Relaxed structures: MgLa2NiIn

Shear strain was applied to MgLa2NiIn between [110] and [001]. The strain is the decrease of the right angle between them, in hundredths of a radian. Only the atoms relaxed in the strained cells.

MgLa2NiIn (P4/mmm), unstable to distortion according to a learned potential, relaxed in r2SCAN (our DFT code):
{"group": "P4/mmm", "cell": {"a": 5.299, "c": 5.0}, "sites": [["In", "1c", 0.5, 0.5, 0], ["La", "2e", 0, 0.5, 0.5], ["Mg", "1a", 0, 0, 0], ["Ni", "1b", 0, 0, 0.5]]}

MgLa2NiIn (P4/mmm), unstable to distortion according to a learned potential, relaxed in PBEsol (Quantum ESPRESSO):
{"group": "P4/mmm", "cell": {"a": 5.227, "c": 4.953}, "sites": [["In", "1c", 0.5, 0.5, 0], ["La", "2e", 0, 0.5, 0.5], ["Mg", "1a", 0, 0, 0], ["Ni", "1b", 0, 0, 0.5]]}

MgLa2NiIn (P4/mmm), unstable to distortion according to a learned potential, relaxed in PBEsol+SOC (our DFT code):
{"group": "P4/mmm", "cell": {"a": 5.228, "c": 4.949}, "sites": [["In", "1c", 0.5, 0.5, 0], ["La", "2e", 0, 0.5, 0.5], ["Mg", "1a", 0, 0, 0], ["Ni", "1b", 0, 0, 0.5]]}

MgLa2NiIn (P4/mmm), unstable to distortion according to a learned potential, relaxed in r2SCAN+SOC (our DFT code):
{"group": "P4/mmm", "cell": {"a": 5.299, "c": 4.996}, "sites": [["In", "1c", 0.5, 0.5, 0], ["La", "2e", 0, 0.5, 0.5], ["Mg", "1a", 0, 0, 0], ["Ni", "1b", 0, 0, 0.5]]}

MgLa2NiIn (P4/mmm), unstable to distortion according to a learned potential, relaxed in HSE06 (our DFT code):
{"group": "P4/mmm", "cell": {"a": 5.319, "c": 4.979}, "sites": [["In", "1c", 0.5, 0.5, 0], ["La", "2e", 0, 0.5, 0.5], ["Mg", "1a", 0, 0, 0], ["Ni", "1b", 0, 0, 0.5]]}

MgLa2NiIn (P4/mmm), unstable to distortion according to a learned potential, relaxed in HSE12s (our DFT code):
{"group": "P4/mmm", "cell": {"a": 5.333, "c": 4.971}, "sites": [["In", "1c", 0.5, 0.5, 0], ["La", "2e", 0, 0.5, 0.5], ["Mg", "1a", 0, 0, 0], ["Ni", "1b", 0, 0, 0.5]]}

MgLa2NiIn (P4/mmm), +1.5% shear strain between [110] and [001], relaxed in r2SCAN (our DFT code):
{"group": "C2/m", "cell": {"a": 7.494, "b": 7.494, "c": 5.0, "beta": 90.86}, "sites": [["In", "2b", 0, 0.5, 0], ["La", "4f", 0.25, 0.25, 0.5], ["Mg", "2a", 0, 0, 0], ["Ni", "2c", 0, 0, 0.5]]}

MgLa2NiIn (P4/mmm), +1.5% shear strain between [110] and [001], relaxed in PBEsol (Quantum ESPRESSO):
{"group": "C2/m", "cell": {"a": 7.392, "b": 7.392, "c": 4.953, "beta": 90.86}, "sites": [["In", "2b", 0, 0.5, 0], ["La", "4f", 0.25, 0.25, 0.5], ["Mg", "2a", 0, 0, 0], ["Ni", "2c", 0, 0, 0.5]]}

MgLa2NiIn (P4/mmm), +1.5% shear strain between [110] and [001], relaxed in PBEsol+SOC (our DFT code):
{"group": "C2/m", "cell": {"a": 7.394, "b": 7.394, "c": 4.949, "beta": 90.86}, "sites": [["In", "2b", 0, 0.5, 0], ["La", "4f", 0.25, 0.25, 0.5], ["Mg", "2a", 0, 0, 0], ["Ni", "2c", 0, 0, 0.5]]}

MgLa2NiIn (P4/mmm), +1.5% shear strain between [110] and [001], relaxed in r2SCAN+SOC (our DFT code):
{"group": "C2/m", "cell": {"a": 7.494, "b": 7.494, "c": 4.996, "beta": 90.86}, "sites": [["In", "2b", 0, 0.5, 0], ["La", "4f", 0.25, 0.25, 0.5], ["Mg", "2a", 0, 0, 0], ["Ni", "2c", 0, 0, 0.5]]}

MgLa2NiIn (P4/mmm), +1.5% shear strain between [110] and [001], relaxed in HSE06 (our DFT code):
{"group": "C2/m", "cell": {"a": 7.523, "b": 7.523, "c": 4.979, "beta": 90.86}, "sites": [["In", "2b", 0, 0.5, 0], ["La", "4f", 0.25, 0.25, 0.5], ["Mg", "2a", 0, 0, 0], ["Ni", "2c", 0, 0, 0.5]]}

MgLa2NiIn (P4/mmm), +1.5% shear strain between [110] and [001], relaxed in HSE12s (our DFT code):
{"group": "C2/m", "cell": {"a": 7.542, "b": 7.542, "c": 4.972, "beta": 90.86}, "sites": [["In", "2b", 0, 0.5, 0], ["La", "4f", 0.25, 0.25, 0.5], ["Mg", "2a", 0, 0, 0], ["Ni", "2c", 0, 0, 0.5]]}

MgLa2NiIn (P4/mmm), +3% shear strain between [110] and [001], relaxed in r2SCAN (our DFT code):
{"group": "C2/m", "cell": {"a": 7.495, "b": 7.494, "c": 5.001, "beta": 91.72}, "sites": [["In", "2b", 0, 0.5, 0], ["La", "4f", 0.25, 0.25, 0.5], ["Mg", "2a", 0, 0, 0], ["Ni", "2c", 0, 0, 0.5]]}

MgLa2NiIn (P4/mmm), +3% shear strain between [110] and [001], relaxed in PBEsol (Quantum ESPRESSO):
{"group": "C2/m", "cell": {"a": 7.392, "b": 7.392, "c": 4.954, "beta": 91.72}, "sites": [["In", "2b", 0, 0.5, 0], ["La", "4f", 0.25, 0.25, 0.5], ["Mg", "2a", 0, 0, 0], ["Ni", "2c", 0, 0, 0.5]]}

MgLa2NiIn (P4/mmm), +3% shear strain between [110] and [001], relaxed in PBEsol+SOC (our DFT code):
{"group": "C2/m", "cell": {"a": 7.395, "b": 7.394, "c": 4.949, "beta": 91.72}, "sites": [["In", "2b", 0, 0.5, 0], ["La", "4f", 0.25, 0.25, 0.5], ["Mg", "2a", 0, 0, 0], ["Ni", "2c", 0, 0, 0.5]]}

MgLa2NiIn (P4/mmm), +3% shear strain between [110] and [001], relaxed in r2SCAN+SOC (our DFT code):
{"group": "C2/m", "cell": {"a": 7.495, "b": 7.494, "c": 4.997, "beta": 91.72}, "sites": [["In", "2b", 0, 0.5, 0], ["La", "4f", 0.25, 0.25, 0.5], ["Mg", "2a", 0, 0, 0], ["Ni", "2c", 0, 0, 0.5]]}

MgLa2NiIn (P4/mmm), +3% shear strain between [110] and [001], relaxed in HSE06 (our DFT code):
{"group": "C2/m", "cell": {"a": 7.523, "b": 7.523, "c": 4.98, "beta": 91.72}, "sites": [["In", "2b", 0, 0.5, 0], ["La", "4f", 0.25, 0.25, 0.5], ["Mg", "2a", 0, 0, 0], ["Ni", "2c", 0, 0, 0.5]]}

MgLa2NiIn (P4/mmm), +3% shear strain between [110] and [001], relaxed in HSE12s (our DFT code):
{"group": "C2/m", "cell": {"a": 7.543, "b": 7.542, "c": 4.972, "beta": 91.72}, "sites": [["In", "2b", 0, 0.5, 0], ["La", "4f", 0.25, 0.25, 0.5], ["Mg", "2a", 0, 0, 0], ["Ni", "2c", 0, 0, 0.5]]}

MgLa2NiIn (P4/mmm), +4.5% shear strain between [110] and [001], relaxed in r2SCAN (our DFT code):
{"group": "C2/m", "cell": {"a": 7.496, "b": 7.494, "c": 5.001, "beta": 92.58}, "sites": [["In", "2b", 0, 0.5, 0], ["La", "4f", 0.25, 0.25, 0.5], ["Mg", "2a", 0, 0, 0], ["Ni", "2c", 0, 0, 0.5]]}

MgLa2NiIn (P4/mmm), +4.5% shear strain between [110] and [001], relaxed in PBEsol (Quantum ESPRESSO):
{"group": "C2/m", "cell": {"a": 7.394, "b": 7.392, "c": 4.954, "beta": 92.58}, "sites": [["In", "2b", 0, 0.5, 0], ["La", "4f", 0.25, 0.25, 0.5], ["Mg", "2a", 0, 0, 0], ["Ni", "2c", 0, 0, 0.5]]}

MgLa2NiIn (P4/mmm), +4.5% shear strain between [110] and [001], relaxed in PBEsol+SOC (our DFT code):
{"group": "C2/m", "cell": {"a": 7.396, "b": 7.394, "c": 4.95, "beta": 92.58}, "sites": [["In", "2b", 0, 0.5, 0], ["La", "4f", 0.25, 0.25, 0.5], ["Mg", "2a", 0, 0, 0], ["Ni", "2c", 0, 0, 0.5]]}

MgLa2NiIn (P4/mmm), +4.5% shear strain between [110] and [001], relaxed in r2SCAN+SOC (our DFT code):
{"group": "C2/m", "cell": {"a": 7.496, "b": 7.494, "c": 4.997, "beta": 92.58}, "sites": [["In", "2b", 0, 0.5, 0], ["La", "4f", 0.25, 0.25, 0.5], ["Mg", "2a", 0, 0, 0], ["Ni", "2c", 0, 0, 0.5]]}

MgLa2NiIn (P4/mmm), +4.5% shear strain between [110] and [001], relaxed in HSE06 (our DFT code):
{"group": "C2/m", "cell": {"a": 7.524, "b": 7.523, "c": 4.981, "beta": 92.58}, "sites": [["In", "2b", 0, 0.5, 0], ["La", "4f", 0.25, 0.25, 0.5], ["Mg", "2a", 0, 0, 0], ["Ni", "2c", 0, 0, 0.5]]}

MgLa2NiIn (P4/mmm), +4.5% shear strain between [110] and [001], relaxed in HSE12s (our DFT code):
{"group": "C2/m", "cell": {"a": 7.544, "b": 7.542, "c": 4.973, "beta": 92.58}, "sites": [["In", "2b", 0, 0.5, 0], ["La", "4f", 0.25, 0.25, 0.5], ["Mg", "2a", 0, 0, 0], ["Ni", "2c", 0, 0, 0.5]]}
